Relaxed structures: U2Ir2Sn

One point defect at a time was put into U2Ir2Sn: Sn vacancy; Ir-on-Sn antisite. The perfect cell has 30 atoms. In each cell the atoms and the lattice relaxed.

U2Ir2Sn (P4/mbm), spin-polarized, relaxed in LDA:
{"group": "P4/mbm", "cell": {"a": 7.524, "c": 3.477}, "sites": [["Ir", "4g", 0.1347, 0.3653, 0], ["Sn", "2a", 0, 0, 0], ["U", "4h", 0.1684, 0.6684, 0.5]]}

A neutral Sn vacancy in U2Ir2Sn (P4/mbm), 30-atom cell, spin-polarized, relaxed in LDA (doubtful):
{"group": "P4/m", "cell": {"a": 7.508, "c": 10.358}, "sites": [["Ir", "4j", 0.1329, 0.3639, 0], ["Ir", "8l", 0.1341, 0.3659, 0.3319], ["Sn", "1a", 0, 0, 0], ["Sn", "2g", 0, 0, 0.3294], ["Sn", "2h", 0.5, 0.5, 0.3264], ["U", "4k", 0.1698, 0.668, 0.5], ["U", "8l", 0.1746, 0.6647, 0.1634]]}

A neutral Ir-on-Sn antisite in U2Ir2Sn (P4/mbm), 30-atom cell, spin-polarized, relaxed in PBEsol:
{"group": "P4/m", "cell": {"a": 7.538, "c": 10.455}, "sites": [["Ir", "1c", 0.5, 0.5, 0], ["Ir", "4j", 0.1336, 0.366, 0], ["Ir", "8l", 0.1354, 0.3669, 0.3323], ["Sn", "1a", 0, 0, 0], ["Sn", "2g", 0, 0, 0.3273], ["Sn", "2h", 0.5, 0.5, 0.3346], ["U", "4k", 0.1679, 0.6703, 0.5], ["U", "8l", 0.1777, 0.6638, 0.1635]]}

A neutral Ir-on-Sn antisite in U2Ir2Sn (P4/mbm), 30-atom cell, spin-polarized, relaxed in LDA:
{"group": "P4/m", "cell": {"a": 7.482, "c": 10.424}, "sites": [["Ir", "1c", 0.5, 0.5, 0], ["Ir", "4j", 0.1339, 0.3658, 0], ["Ir", "8l", 0.1355, 0.3666, 0.3323], ["Sn", "1a", 0, 0, 0], ["Sn", "2g", 0, 0, 0.327], ["Sn", "2h", 0.5, 0.5, 0.3349], ["U", "4k", 0.1675, 0.6705, 0.5], ["U", "8l", 0.1776, 0.6637, 0.1636]]}
